Relaxed structures: In2Ga4P3As3

In In2Ga4P3As3, one In atom in 6 (next to 4 As) was replaced by Mg, Sn or Er. All runs used one cell of 36 atoms, in which the atoms and the lattice relaxed.

Mg substituting for In (next to 4 As) in In2Ga4P3As3 (P3m1), 1 in 6, spin-polarized, relaxed in PBE (VASP):
{"group": "P31m", "cell": {"a": 6.981, "c": 20.363}, "sites": [["As", "1a", 0, 0, 0.4455], ["As", "1a", 0, 0, 0.7978], ["As", "2b", "1/3", "2/3", 0.4462], ["As", "2b", "1/3", "2/3", 0.7911], ["As", "3c", 0, 0.3135, 0.6093], ["Ga", "1a", 0, 0, 0.0123], ["Ga", "1a", 0, 0, 0.3233], ["Ga", "2b", "1/3", "2/3", 0.0136], ["Ga", "2b", "1/3", "2/3", 0.3234], ["Ga", "3c", 0, 0.3332, 0.1684], ["Ga", "3c", 0, 0.3334, 0.4884], ["In", "2b", "1/3", "2/3", 0.6586], ["In", "3c", 0, 0.3363, 0.8496], ["Mg", "1a", 0, 0, 0.6728], ["P", "1a", 0, 0, 0.1306], ["P", "2b", "1/3", "2/3", 0.1313], ["P", "3c", 0, 0.3333, 0.2863], ["P", "3c", 0, 0.3352, 0.976]]}

Sn substituting for In (next to 4 As) in In2Ga4P3As3 (P3m1), 1 in 6, spin-polarized, relaxed in PBE (VASP):
{"group": "P31m", "cell": {"a": 7.048, "c": 20.322}, "sites": [["As", "1a", 0, 0, 0.4458], ["As", "1a", 0, 0, 0.7959], ["As", "2b", "1/3", "2/3", 0.4452], ["As", "2b", "1/3", "2/3", 0.7966], ["As", "3c", 0, 0.3374, 0.6088], ["Ga", "1a", 0, 0, 0.0129], ["Ga", "1a", 0, 0, 0.3217], ["Ga", "2b", "1/3", "2/3", 0.0133], ["Ga", "2b", "1/3", "2/3", 0.3214], ["Ga", "3c", 0, 0.3331, 0.1675], ["Ga", "3c", 0, 0.3339, 0.4849], ["In", "2b", "1/3", "2/3", 0.6666], ["In", "3c", 0, 0.3334, 0.8506], ["P", "1a", 0, 0, 0.1312], ["P", "2b", "1/3", "2/3", 0.1315], ["P", "3c", 0, 0.3332, 0.2863], ["P", "3c", 0, 0.3338, 0.977], ["Sn", "1a", 0, 0, 0.6622]]}
